Crystal record: Y3IrCuNiAl3 (P-6)

Y3IrCuNiAl3 was derived from Y3IrNi2Al3 (P-62m) by replacing 50% of the Ni by Cu in an ordered pattern.

How was it computed?
VASP relaxed the cell in r2SCAN, with PBE PAW potentials (Al, Ni, Cu, Y_sv, Ir), a 500 eV cutoff, Gaussian smearing of 0.1 eV. That geometry also served for the hybrid HSE06 (VASP). A copy was also relaxed with PBEsol (Quantum ESPRESSO) and the machine-learned potential SevenNet-0.

Computing times, on virtual CPUs of a shared Intel Xeon server
Method | k-points | One run
r2SCAN (VASP) | 5×5×8 | not given
r2SCAN (GPAW) | 5×5×8 | 6.3 min on 8 CPUs
PBEsol (Quantum ESPRESSO) | 5×5×8 | not given
SCAN (VASP) | 5×5×8 | not given
OFR2 (VASP) | 5×5×8 | not given
HSE06 (VASP) | 6×6×8 | not given
SevenNet-0 | n/a | under 1 s on 1 CPU
PBEsol+DMFT (w2dynamics) | 10×6×6 | not given
One run is the wall time to compute the 9-atom cell from scratch, at fixed geometry with those k-points, plus any analysis of its bands, orbitals and charges, which differs between methods. HSE06 (VASP) takes its exact exchange from every second k-point along each axis. DMFT's k-points and times are for primitive cells, which can have fewer atoms, and one run covers its bands and all the iterations of its loop.

The properties listed below are for a state with no moment on Ni. HSE06 tends to make a metal's bands too wide and its moments too large, so a GGA is often nearer to measurement. The density of states is a broadened average over interpolated bands, and can be 20% or more from the value at the Fermi level itself.

Where are the atoms?
The crystal is hexagonal (P-6). Its primitive cell in extended XYZ format, in Å:
9
Lattice="7.0406 0 0 -3.5203 6.0973 0 0 0 3.9735" pbc="T T T"
Al 5.389 0.045 1.987
Al 0.865 1.408 1.987
Al 4.308 4.644 1.987
Cu 0 4.065 1.987
Ni 3.52 2.032 1.987
Y 2.961 0.044 0
Y 2.078 3.511 0
Y 5.522 2.542 0
Ir 0 0 0

What does the calculation predict?
Property | Method and value
Formation energy (eV/atom) | r2SCAN gives −0.689, PBEsol gives −0.639, SevenNet-0 gives −0.678
Volume per atom (Å³) | r2SCAN gives 18.95, PBEsol gives 18.45, SevenNet-0 gives 19.10
Bulk modulus (GPa) | SevenNet-0 gives 91
Density of states within 0.4 eV of E_F (states/eV per atom) | r2SCAN gives 0.74, HSE06 gives 0.61, PBEsol gives 0.75

It has no band gap in r2SCAN. It has none in HSE06 either. Dynamical mean-field theory (PBEsol+DMFT in w2dynamics; U = 8.5 eV and J = 0.93 eV on Ni d) describes the paramagnet at 600 K. Such results depend on U and J. The paramagnet is a Fermi liquid. It has a mass enhancement of 1.0 and no large unscreened d moment.

What is known of its stability?
At 0 K, SevenNet-0 finds no imaginary vibration in a supercell of 72 atoms.